Relaxed structures: Al2PAs

One point defect at a time was put into Al2PAs: As vacancy (site 1 of 4); P-on-As antisite (site 2 of 4); As vacancy (site 4 of 4). The perfect cell has 48 atoms. Its lattice was held, and the atoms relaxed.

A neutral As vacancy (site 1 of 4) in Al2PAs (R3m), 48-atom cell, spin-polarized, relaxed in r2SCAN (VASP):
47
Lattice="5.9098 3.4121 0 5.9098 -3.4121 0 1.97 -1.1374 -25.7454" pbc="T T T"
Al 13.537 -1.205 -25.686
Al 5.842 -0.885 -25.686
As 7.854 -2.229 -25.033
As 9.797 1.137 -25.033
Al 6.036 1.065 -22.954
Al 7.947 -2.305 -22.606
Al 9.909 1.094 -22.606
As 11.889 -0.112 -21.865
As 4.071 -0.004 -21.865
As 7.913 -0.019 -21.795
Al 11.864 -0.063 -19.381
Al 4.016 -0.007 -19.381
Al 7.899 -0.011 -19.336
As 5.947 -1.188 -18.493
As 9.883 -1.156 -18.487
As 2.033 -1.144 -18.493
Al 5.931 -1.159 -16.017
Al 9.873 -1.151 -16.013
Al 1.999 -1.145 -16.017
P 7.901 -2.286 -15.235
P 5.934 1.123 -15.249
P 9.87 1.124 -15.235
Al 5.917 1.133 -12.854
Al 3.946 -2.278 -12.845
Al 7.885 -2.278 -12.845
P 3.945 0 -12.069
P 7.883 -0.002 -12.069
P 11.822 -0.004 -12.069
Al 3.928 0.011 -9.68
Al 7.868 0.007 -9.682
Al 11.804 0.005 -9.68
As 1.955 -1.129 -8.808
As 5.896 -1.129 -8.808
As 9.832 -1.127 -8.794
Al 5.877 -1.117 -6.337
Al 9.811 -1.115 -6.315
Al 7.846 2.293 -6.337
P 7.834 -2.264 -5.552
P 3.908 -2.24 -5.552
P 5.876 1.157 -5.56
Al 7.817 -2.262 -3.158
Al 3.898 -2.227 -3.158
Al 5.848 1.173 -3.171
P 7.845 0.02 -2.448
P 11.73 0.009 -2.352
P 3.887 0.073 -2.352
Al 7.997 -0.068 -0.085

A neutral As vacancy (site 1 of 4) in Al2PAs (R3m), 48-atom cell, spin-polarized, relaxed in PBEsol (VASP):
47
Lattice="5.9126 3.4136 0 5.9126 -3.4136 0 1.9709 -1.1379 -25.7553" pbc="T T T"
Al 13.516 -1.207 -25.676
Al 5.833 -0.861 -25.676
As 7.862 -2.217 -25.049
As 9.793 1.127 -25.049
Al 6.039 1.065 -23.053
Al 7.952 -2.304 -22.618
Al 9.913 1.092 -22.618
As 11.895 -0.132 -21.898
As 4.09 0.005 -21.898
As 7.897 -0.008 -21.821
Al 11.867 -0.069 -19.408
Al 4.023 -0.001 -19.408
Al 7.892 -0.005 -19.357
As 5.945 -1.194 -18.508
As 9.88 -1.153 -18.503
As 2.036 -1.138 -18.508
Al 5.931 -1.16 -16.027
Al 1.999 -1.143 -16.027
Al 9.874 -1.149 -16.023
P 5.936 1.124 -15.261
P 7.903 -2.285 -15.242
P 9.872 1.126 -15.242
Al 3.947 -2.278 -12.851
Al 7.888 -2.279 -12.851
Al 5.919 1.134 -12.862
P 3.947 0.001 -12.075
P 7.887 -0.002 -12.076
P 11.827 -0.005 -12.075
Al 3.931 0.011 -9.683
Al 7.873 0.006 -9.686
Al 11.81 0.004 -9.683
As 1.958 -1.131 -8.804
As 5.9 -1.13 -8.804
As 9.838 -1.128 -8.784
Al 5.883 -1.119 -6.328
Al 9.819 -1.117 -6.299
Al 7.852 2.292 -6.328
P 7.839 -2.268 -5.54
P 3.913 -2.241 -5.54
P 5.884 1.155 -5.545
Al 5.854 1.172 -3.152
Al 7.822 -2.267 -3.144
Al 3.904 -2.227 -3.144
P 7.857 0.015 -2.432
P 11.735 0.008 -2.332
P 3.89 0.074 -2.332
Al 8.037 -0.089 -0.065

A neutral P-on-As antisite (site 2 of 4) in Al2PAs (R3m), 48-atom cell, relaxed in r2SCAN (VASP):
48
Lattice="5.9098 3.4121 0 5.9098 -3.4121 0 1.97 -1.1374 -25.7454" pbc="T T T"
As 3.94 -2.269 -25.001
As 7.885 -2.278 -25.001
As 5.905 1.134 -25.001
Al 7.925 -2.301 -22.545
Al 3.94 -2.222 -22.545
Al 5.864 1.111 -22.545
As 5.91 -3.412 -21.722
P 3.94 0 -21.721
As 7.88 0 -21.722
Al 5.91 -3.412 -19.273
Al 3.94 0 -19.331
Al 7.88 0 -19.273
As 1.979 -1.132 -18.434
As 5.901 -1.132 -18.434
As 9.85 -1.148 -18.434
Al 1.975 -1.135 -15.976
Al 5.905 -1.135 -15.976
Al 9.85 -1.143 -15.976
P 7.877 -2.273 -15.216
P 5.913 1.139 -15.216
P 9.85 1.134 -15.216
Al 7.879 -2.274 -12.84
Al 5.911 1.138 -12.84
Al 9.85 1.136 -12.84
P 5.91 -3.412 -12.077
P 3.94 0 -12.081
P 7.88 0 -12.077
Al 5.91 -3.412 -9.705
Al 3.94 0 -9.707
Al 7.88 0 -9.705
As 1.97 -1.137 -8.845
As 5.91 -1.137 -8.845
As 9.849 -1.138 -8.845
Al 1.97 -1.137 -6.387
Al 5.91 -1.137 -6.387
Al 9.849 -1.138 -6.387
P 3.94 -2.275 -5.629
P 7.88 -2.275 -5.625
P 5.91 1.137 -5.629
Al 3.94 -2.275 -3.253
Al 5.91 1.137 -3.253
Al 7.88 -2.275 -3.248
P 3.942 -0.001 -2.49
P 7.88 0.002 -2.49
P 11.818 -0.001 -2.49
Al 3.942 -0.001 -0.116
Al 7.88 0.002 -0.116
Al 11.818 -0.001 -0.116

A neutral P-on-As antisite (site 2 of 4) in Al2PAs (R3m), 48-atom cell, relaxed in PBEsol (VASP):
48
Lattice="5.9126 3.4136 0 5.9126 -3.4136 0 1.9709 -1.1379 -25.7553" pbc="T T T"
As 3.942 -2.27 -25.013
As 7.889 -2.279 -25.013
As 5.907 1.135 -25.013
Al 7.931 -2.303 -22.555
Al 3.942 -2.22 -22.555
Al 5.865 1.11 -22.555
As 5.913 -3.414 -21.73
P 3.942 0 -21.728
As 7.884 0 -21.73
Al 5.913 -3.414 -19.278
Al 3.942 0 -19.34
Al 7.883 0 -19.278
As 1.981 -1.132 -18.435
As 5.902 -1.132 -18.435
As 9.854 -1.15 -18.435
Al 1.976 -1.135 -15.974
Al 5.907 -1.135 -15.974
Al 9.854 -1.144 -15.974
P 7.88 -2.274 -15.219
P 5.916 1.14 -15.219
P 9.854 1.134 -15.219
Al 7.882 -2.275 -12.843
Al 5.914 1.139 -12.843
Al 9.854 1.137 -12.843
P 5.912 -3.414 -12.084
P 3.942 0 -12.088
P 7.883 0 -12.084
Al 5.912 -3.414 -9.711
Al 3.942 0 -9.714
Al 7.883 0 -9.711
As 1.971 -1.137 -8.846
As 5.912 -1.138 -8.846
As 9.854 -1.139 -8.846
Al 1.971 -1.137 -6.387
Al 5.913 -1.138 -6.387
Al 9.854 -1.138 -6.387
P 3.942 -2.276 -5.633
P 7.883 -2.276 -5.628
P 5.913 1.138 -5.633
Al 3.942 -2.276 -3.257
Al 7.883 -2.276 -3.251
Al 5.913 1.138 -3.257
P 3.944 -0.001 -2.497
P 7.883 0.002 -2.497
P 11.823 -0.001 -2.497
Al 3.944 -0.001 -0.124
Al 7.883 0.002 -0.124
Al 11.823 -0.001 -0.124

A neutral As vacancy (site 4 of 4) in Al2PAs (R3m), 48-atom cell, spin-polarized, relaxed in r2SCAN (VASP):
47
Lattice="5.9098 3.4121 0 5.9098 -3.4121 0 1.97 -1.1374 -25.7454" pbc="T T T"
As 3.964 -2.287 -25.056
As 7.908 -2.291 -25.069
As 5.933 1.123 -25.056
Al 7.887 -2.279 -22.595
Al 5.916 1.134 -22.587
Al 9.856 1.133 -22.587
As 5.916 -3.413 -21.718
As 3.944 -0.003 -21.719
As 7.883 -0.005 -21.718
Al 5.897 -3.401 -19.246
Al 3.928 0.007 -19.248
Al 7.864 0.006 -19.246
As 1.956 -1.129 -18.379
As 5.892 -1.127 -18.366
As 9.835 -1.129 -18.379
Al 1.939 -1.118 -15.908
Al 5.874 -1.117 -15.887
Al 9.818 -1.12 -15.908
P 7.848 -2.257 -15.133
P 9.806 1.147 -15.127
P 5.88 1.17 -15.127
Al 7.823 -2.242 -12.745
Al 9.792 1.15 -12.735
Al 5.87 1.181 -12.735
P 3.909 0.018 -12.02
P 5.861 -3.344 -11.934
P 7.796 0.008 -11.934
Al 4.085 -0.084 -9.656
Al 5.839 -3.151 -9.527
Al 7.618 -0.069 -9.527
As 1.946 -1.089 -8.873
As 9.796 -1.14 -8.873
Al 6.016 -1.199 -6.653
Al 2.028 -1.165 -6.447
Al 9.903 -1.174 -6.447
P 4.036 -2.288 -5.76
P 5.969 1.06 -5.76
P 7.927 -2.302 -5.706
Al 4.007 -2.285 -3.362
Al 5.952 1.084 -3.362
Al 7.904 -2.289 -3.329
P 3.974 -0.02 -2.572
P 7.935 -0.012 -2.578
P 11.858 -0.042 -2.578
Al 3.966 -0.015 -0.186
Al 7.911 -0.009 -0.191
Al 5.934 3.39 -0.191

A neutral As vacancy (site 4 of 4) in Al2PAs (R3m), 48-atom cell, spin-polarized, relaxed in PBEsol (VASP):
47
Lattice="5.9126 3.4136 0 5.9126 -3.4136 0 1.9709 -1.1379 -25.7553" pbc="T T T"
As 3.964 -2.287 -25.075
As 7.911 -2.292 -25.093
As 5.934 1.124 -25.075
Al 7.891 -2.28 -22.613
Al 5.919 1.135 -22.601
Al 9.86 1.134 -22.601
As 5.919 -3.414 -21.724
As 3.946 -0.002 -21.725
As 7.887 -0.006 -21.724
Al 5.902 -3.402 -19.247
Al 3.932 0.006 -19.25
Al 7.868 0.004 -19.247
As 1.958 -1.13 -18.373
As 5.897 -1.129 -18.354
As 9.841 -1.131 -18.373
Al 1.943 -1.12 -15.898
Al 5.879 -1.119 -15.869
Al 9.824 -1.122 -15.898
P 7.856 -2.26 -15.118
P 9.811 1.145 -15.114
P 5.885 1.172 -15.114
Al 7.829 -2.244 -12.726
Al 9.797 1.147 -12.721
Al 5.876 1.183 -12.721
P 3.918 0.014 -12.006
P 5.864 -3.344 -11.915
P 7.799 0.008 -11.915
Al 4.127 -0.107 -9.639
Al 5.826 -3.124 -9.508
Al 7.589 -0.07 -9.508
As 9.79 -1.151 -8.886
As 1.95 -1.075 -8.886
Al 6.019 -1.199 -6.707
Al 2.031 -1.164 -6.456
Al 9.907 -1.177 -6.456
P 4.046 -2.285 -5.785
P 5.973 1.052 -5.785
P 7.923 -2.298 -5.725
Al 4.012 -2.282 -3.385
Al 5.953 1.08 -3.385
Al 7.901 -2.286 -3.347
P 3.971 -0.017 -2.594
P 7.941 -0.008 -2.6
P 11.86 -0.046 -2.6
Al 3.965 -0.013 -0.205
Al 7.915 -0.007 -0.21
Al 5.934 3.39 -0.21
